Mo4AlSe8 (F-43m)

This crystal was modelled from Mo4GaSe8 (Imm2) by replacing Ga by Al.

How was it computed?
The geometry is from PBEsol (GPAW, 550 eV cutoff) under symmetry constraints. Values from the machine-learned potential MACE-MPA-0 follow a separate relaxation.

Computing times, on virtual CPUs of a shared server
Method | k-points | One run
PBEsol (GPAW) | 5×5×5 | 2.4 min on 8 CPUs
MACE-MPA-0 | n/a | under 1 s on 1 CPU
One run is the wall time to compute the 13-atom cell from scratch, at fixed geometry with those k-points, plus any analysis of its bands, orbitals and charges, which differs between methods.

The density of states is a broadened average over interpolated bands, and can be 20% or more from the value at the Fermi level itself. The orbitals' densities at the program's own Fermi level add up to more than the PBEsol density of states. Two such values in three are over 10% too low, and some by half. The spins were started parallel, and another order may lie lower.

Where are the atoms?
The crystal is cubic (F-43m). Its primitive cell in extended XYZ format, in Å:
13
Lattice="3.5784 3.5784 5.0606 3.5784 -3.5784 5.0606 7.1567 0 0" pbc="T T T"
Al 7.157 0 5.068
Se 9.114 0 8.745
Se 12.356 0 8.745
Se 10.735 -1.621 6.452
Se 10.735 1.621 6.452
Se 9.116 0 3.683
Se 5.197 0 3.683
Se 7.157 1.959 6.454
Se 7.157 -1.959 6.454
Mo 5.72 0 1.024
Mo 1.437 0 1.024
Mo 3.578 2.142 4.053
Mo 3.578 -2.142 4.053

What does the calculation predict?
Property | PBEsol | MACE-MPA-0
Formation energy (eV/atom) | −0.662 | −0.640
Spin moment per atom (μB) | 0.06 | n/a
Volume per atom (Å³) | 19.94 | 20.83
Bulk modulus (GPa) | n/a | 83
Density of states within 0.4 eV of E_F (states/eV per atom) | 0.38 | n/a

It has no band gap in PBEsol, and the states at the Fermi level are mainly Mo d.

What is known of its stability?
At 0 K, MACE-MPA-0 finds no imaginary vibration at the zone centre.